Mg8HfZr3Pb4 (I4/mmm)

Mg8HfZr3Pb4 was built from Mg2HfIn (P4/mmm) by replacing In by Pb, then replacing 75% of the Hf by Zr in an ordered pattern.

r2SCAN: meta-GGA DFT (our DFT code), gave the structure
HSE06: hybrid DFT (our DFT code), relaxed for itself
PBEsol: plane-wave DFT (our DFT code), relaxed for itself

Computing times, on virtual CPUs of a shared AMD EPYC server
Method | k-points | One run
r2SCAN (our DFT code) | 5×5×5 | 83 s on 1 CPU
r2SCAN (VASP) | 5×5×5 | not given
PBEsol (our DFT code) | 5×5×5 | 49 s on 1 CPU
HISS (our DFT code) | 5×5×5 | 66 s on 12 CPUs
HSE06 (our DFT code) | 5×5×5 | 62 s on 12 CPUs
One run is the wall time to compute the 16-atom cell from scratch, at fixed geometry with those k-points, plus any analysis of its bands, orbitals and charges, which differs between methods.

HSE06 tends to make a metal's bands too wide and its moments too large, so a GGA is often nearer to measurement. The density of states is a broadened average over interpolated bands, and can be 20% or more from the value at the Fermi level itself. The k-mesh alone can make changes of about 3% in the density of states, so its trend here is hardly resolved.

The crystal is tetragonal (I4/mmm). Its primitive cell in fractional coordinates:
a, b, c = 7.698, 7.698, 7.698 Å; α, β, γ = 71.97°, 69.8°, 110.2°
Mg 0.2502 0.0002 0.25
Mg 0.2502 0.5001 0.75
Mg 0.7498 0.9998 0.75
Mg 0.7498 0.4999 0.25
Mg 0.2502 0.75 0.9999
Mg 0.2502 0.25 0.4998
Mg 0.7498 0.75 0.5002
Mg 0.7498 0.25 0.0001
Pb 0.5 0.249 0.749
Pb 0.5 0.751 0.251
Pb 0.998 0.249 0.251
Pb 0.002 0.751 0.749
Zr 0 0 0
Zr 0 0.5 0.5
Zr 0.5 0.5 0
Hf 0.5 0 0.5

Formation energy (eV/atom): r2SCAN gives −0.150, HSE06 gives −0.145, PBEsol gives −0.126
Volume per atom (Å³): r2SCAN gives 21.94, HSE06 gives 21.85, PBEsol gives 21.54
Bulk modulus (GPa): PBEsol gives 68
Density of states within 0.4 eV of E_F (states/eV per atom): r2SCAN gives 0.45, HSE06 gives 0.38, PBEsol gives 0.50
Shear modulus (GPa): PBEsol gives 46

It has no band gap in r2SCAN. It has none in HISS or HSE06 either.

At 0 K, PBEsol finds no imaginary vibration at the zone centre.